Crystal record: ZrTiAg2Si4 (P4mm)

This crystal was built from ZrTiCu2Si4 (P4mm) by replacing Cu by Ag.

We optimised the atoms and lattice with plane-wave r2SCAN in our DFT code, keeping the symmetry. For comparison we relaxed it with PBEsol (our DFT code) and the machine-learned potential PET-OMAD-S.

Computing times, on virtual CPUs of a shared AMD EPYC server
Method | k-points | One run
r2SCAN (our DFT code) | 11×11×5 | 68 s on 1 CPU
PBEsol (our DFT code) | 11×11×5 | 40 s on 1 CPU
r2SCAN+SOC (our DFT code) | 11×11×5 | 1.8 min on 2 CPUs
HSE03 (our DFT code) | 9×9×4 | 45 s on 6 CPUs
HSE06 (our DFT code) | 9×9×4 | 55 s on 6 CPUs
PET-OMAD-S | n/a | under 1 s on 1 CPU
One run is the wall time to compute the 8-atom cell from scratch, at fixed geometry with those k-points, plus any analysis of its bands, orbitals and charges, which differs between methods.

The resistivity is only the part that phonons cause in a perfect, ordered crystal, by the Boltzmann equation with harmonic phonons and no thermal expansion. In tests, half of 74 compounds measured 1.1 to 2 times r2SCAN's value, or 1.2 to 2.1 times PBEsol's, in part from their defects. A quarter measured more, carbides often several times as much, and a few about a third less than was computed. The mean over directions is the inverse of the mean conductivity, and is near a polycrystal's value.

Property | Method and value
Formation energy (eV/atom) | r2SCAN gives −0.273, PBEsol gives −0.391, PET-OMAD-S gives −0.400
Volume per atom (Å³) | r2SCAN gives 16.12, PBEsol gives 15.73, PET-OMAD-S gives 15.66
Resistivity from phonons at 300 K (mean over directions), in μΩ cm | r2SCAN gives 41.8, PBEsol gives 36.2
Bulk modulus (GPa) | PBEsol gives 134, PET-OMAD-S gives 127

It has no band gap in r2SCAN, and the states at the Fermi level are mainly Si p, Ti d and Zr d. It has none in HSE03 or HSE06 either. BLYP in the program VASP disagrees on the formation energy, giving −0.092 eV/atom.

At 0 K, r2SCAN finds no imaginary vibration in a supercell of 256 atoms.

Tetragonal, P4mm (No. 99), with a = 3.739 Å, c = 9.227 Å
Si 1a (0, 0, 0.510), 1b (1/2, 1/2, 0.928), 2c (0, 1/2, 0.243)
Ti 1b (1/2, 1/2, 0.451)
Ag 2c (0, 1/2, 0.720)
Zr 1a (0, 0, 0.011)